Relaxed structures: Cu2ScAlO4

The amount of Cd in Cu2ScAlO4 was varied, by putting it in place of one Cu atom (4-fold site) in cells of 32 and 16 atoms. In each cell the atoms and the lattice relaxed.

Cu2ScAlO4 (P2/m), relaxed in PBEsol (GPAW):
{"group": "P2/m", "cell": {"a": 5.28, "b": 3.026, "c": 5.928, "beta": 107.48}, "sites": [["Al", "1g", 0.5, 0, 0.5], ["Cu", "1a", 0, 0, 0], ["Cu", "1e", 0.5, 0.5, 0], ["O", "2m", 0.1327, 0, 0.3251], ["O", "2n", 0.4127, 0.5, 0.6743], ["Sc", "1f", 0, 0.5, 0.5]]}

Cd substituting for Cu (4-fold site) in Cu2ScAlO4 (P2/m), 12.5% Cd, relaxed in PBEsol (GPAW):
{"group": "C2/m", "cell": {"a": 10.56, "b": 12.067, "c": 6.759, "beta": 121.35}, "sites": [["Al", "8j", 0.2444, 0.3744, 0.4843], ["Cd", "2a", 0, 0, 0], ["Cu", "2b", 0, 0.5, 0], ["Cu", "4g", 0, 0.2448, 0], ["Cu", "8j", 0.2444, 0.1262, 0.006], ["O", "4i", 0.1104, 0.5, 0.3155], ["O", "4i", 0.1341, 0, 0.3649], ["O", "8j", 0.1182, 0.2483, 0.3252], ["O", "8j", 0.1539, 0.127, 0.6849], ["O", "8j", 0.1545, 0.3753, 0.6707], ["Sc", "2c", 0, 0, 0.5], ["Sc", "2d", 0, 0.5, 0.5], ["Sc", "4h", 0, 0.2506, 0.5]]}

Cd substituting for Cu (4-fold site) in Cu2ScAlO4 (P2/m), 12.5% Cd, relaxed in PBE (CP2K):
{"group": "C2/m", "cell": {"a": 10.68, "b": 12.209, "c": 6.82, "beta": 121.19}, "sites": [["Al", "8j", 0.2443, 0.3747, 0.4839], ["Cd", "2a", 0, 0, 0], ["Cu", "2b", 0, 0.5, 0], ["Cu", "4g", 0, 0.246, 0], ["Cu", "8j", 0.245, 0.1265, 0.0062], ["O", "4i", 0.1105, 0.5, 0.3155], ["O", "4i", 0.136, 0, 0.3686], ["O", "8j", 0.1192, 0.249, 0.3263], ["O", "8j", 0.1533, 0.1273, 0.6834], ["O", "8j", 0.154, 0.3754, 0.6689], ["Sc", "2c", 0, 0, 0.5], ["Sc", "2d", 0, 0.5, 0.5], ["Sc", "4h", 0, 0.2508, 0.5]]}

Cd substituting for Cu (4-fold site) in Cu2ScAlO4 (P2/m), 25% Cd, relaxed in PBEsol (GPAW):
16
Lattice="0 6.0245 0 5.2699 3.0123 -0.033 -3.4793 0 -5.8727" pbc="T T T"
O 1.881 3.025 -4.02
O -0.928 4.518 -4.005
O 1.881 6.012 -4.02
O -0.995 1.506 -3.78
Sc 0.895 1.506 -2.953
Sc 0.895 4.518 -2.953
Al -1.74 0 -2.936
Al -1.74 3.012 -2.936
O 2.785 7.531 -2.126
O -0.091 3.025 -1.886
O 2.719 4.518 -1.901
O -0.091 6.012 -1.886
Cu 0 0 0
Cd 2.635 1.506 -0.016
Cu 0 3.012 0
Cu 2.635 4.518 -0.016

Cd substituting for Cu (4-fold site) in Cu2ScAlO4 (P2/m), 25% Cd, relaxed in PBE (CP2K):
16
Lattice="0 6.0934 0 5.3318 3.0467 -0.0387 -3.5143 0 -5.9392" pbc="T T T"
O 1.908 3.061 -4.061
O -0.93 4.57 -4.051
O 1.908 6.079 -4.061
O -1.011 1.523 -3.801
Al -1.757 0 -2.97
Sc 0.909 1.523 -2.989
Al -1.757 3.047 -2.97
Sc 0.909 4.57 -2.989
O 2.829 7.617 -2.177
O -0.091 3.061 -1.917
O 2.747 4.57 -1.927
O -0.091 6.079 -1.917
Cu 0 0 0
Cd 2.666 1.523 -0.019
Cu 0 3.047 0
Cu 2.666 4.57 -0.019
